Monoclinic Ru2Co2NiSi10 from first principles

The starting structure is that of CoSi2 (Fm-3m), with 2/5 of the Co replaced by Ru and 1/5 of the Co replaced by Ni in one ordered arrangement.

The geometry is from PBEsol (GPAW, 650 eV cutoff) under symmetry constraints. Values from the machine-learned potential MACE-MPA-0 follow a separate relaxation.

Computing times, on virtual CPUs of a shared server
Method | k-points | One run
PBEsol (GPAW) | 6×6×5 | 5 min on 8 CPUs
MACE-MPA-0 | n/a | under 1 s on 1 CPU
One run is the wall time to compute the 15-atom cell from scratch, at fixed geometry with those k-points, plus any analysis of its bands, orbitals and charges, which differs between methods.

The density of states is a broadened average over interpolated bands, and can be 20% or more from the value at the Fermi level itself. The properties listed below are for a state with no moment on Co or Ni.

Monoclinic, Cm (No. 8), with a = 11.794 Å, b = 5.795 Å, c = 8.340 Å, β = 134.8°
Si 4b (0.1953, 0.254, 0.094), 4b (0.3961, 0.262, 0.697), 4b (0.1048, 0.222, 0.299), 4b (0.3107, 0.241, 0.911), 4b (0.4912, 0.292, 0.497)
Co 2a (0.9998, 0, 0.995), 2a (0.7786, 0, 0.387)
Ni 2a (0.2071, 0, 0.610)
Ru 2a (0.4254, 0, 0.242), 2a (0.5929, 0, 0.770)

Property | Method and value
Formation energy (eV/atom) | PBEsol gives −0.465, MACE-MPA-0 gives −0.404
Volume per atom (Å³) | PBEsol gives 13.49, MACE-MPA-0 gives 13.80
Bulk modulus (GPa) | MACE-MPA-0 gives 168
Density of states within 0.4 eV of E_F (states/eV per atom) | PBEsol gives 0.35

It has no band gap in PBEsol, and the states at the Fermi level are mainly Co d, Ru d and Si p.

At 0 K, MACE-MPA-0 finds no imaginary vibration in a supercell of 60 atoms.